Relaxed structures: Sc2Ag2Al

Films of Sc2Ag2Al were cut with (100) or (110) faces. Each has the bulk's composition, and bare surfaces. Indices refer to the conventional cell of the ordered crystal (Cmmm). The in-plane lattice was held at the bulk's, and all atoms relaxed.

Sc2Ag2Al (Cmmm), relaxed in PBEsol (GPAW):
{"group": "Cmmm", "cell": {"a": 4.421, "b": 13.779, "c": 3.076}, "sites": [["Ag", "4j", 0, 0.3062, 0.5], ["Al", "2c", 0, 0.5, 0.5], ["Sc", "4i", 0, 0.1136, 0]]}

The (100) surface of Sc2Ag2Al (Cmmm), 8.8 Å film, relaxed in r2SCAN (VASP):
20
Lattice="13.9247 0 0 0 3.1377 0 0 0 19.633" pbc="T T F"
Ag 2.671 1.569 6.427
Ag 11.253 1.569 6.427
Sc 5.398 0 6.655
Sc 8.527 0 6.655
Al 0 1.569 6.88
Sc 1.633 0 8.745
Sc 12.292 0 8.745
Ag 4.246 1.569 8.695
Al 6.962 1.569 8.697
Ag 9.679 1.569 8.695
Sc 5.33 0 10.888
Sc 8.595 0 10.888
Al 0 1.569 10.936
Ag 2.717 1.569 10.938
Ag 11.208 1.569 10.938
Al 6.962 1.569 12.753
Sc 1.565 0 12.978
Sc 12.36 0 12.978
Ag 4.291 1.569 13.206
Ag 9.634 1.569 13.206

The (100) surface of Sc2Ag2Al (Cmmm), 8.8 Å film, relaxed in PBEsol (GPAW):
20
Lattice="13.7782 0 0 0 3.0759 0 0 0 19.633" pbc="T T F"
Ag 2.648 1.538 6.435
Ag 11.131 1.538 6.435
Sc 5.325 0 6.66
Sc 8.453 0 6.66
Al 0 1.538 6.85
Sc 1.621 0 8.74
Sc 12.158 0 8.74
Ag 4.2 1.538 8.701
Al 6.889 1.538 8.704
Ag 9.578 1.538 8.701
Sc 5.268 0 10.893
Sc 8.51 0 10.893
Al 0 1.538 10.929
Ag 2.689 1.538 10.932
Ag 11.089 1.538 10.932
Al 6.889 1.538 12.783
Sc 1.564 0 12.973
Sc 12.214 0 12.973
Ag 4.242 1.538 13.198
Ag 9.537 1.538 13.198

The (110) surface of Sc2Ag2Al (Cmmm), 8.4 Å film, relaxed in r2SCAN (VASP):
10
Lattice="3.1377 0 0 0 7.306 0 0 0 20.4669" pbc="T T F"
Sc 0 6.151 6.756
Ag 1.569 3.38 7.157
Al 1.569 0.841 8.217
Ag 1.569 5.442 8.963
Sc 0 2.893 9.706
Sc 0 7.137 10.76
Ag 1.569 4.588 11.504
Al 1.569 1.883 12.25
Ag 1.569 6.65 13.31
Sc 0 3.879 13.711

The (110) surface of Sc2Ag2Al (Cmmm), 8.4 Å film, relaxed in PBEsol (GPAW):
10
Lattice="3.0759 0 0 0 7.2351 0 0 0 20.4669" pbc="T T F"
Sc 0 6.021 6.755
Ag 1.538 3.32 7.175
Al 1.538 0.808 8.213
Ag 1.538 5.383 8.968
Sc 0 2.865 9.7
Sc 0 7.068 10.767
Ag 1.538 4.55 11.499
Al 1.538 1.89 12.254
Ag 1.538 6.613 13.292
Sc 0 3.912 13.712
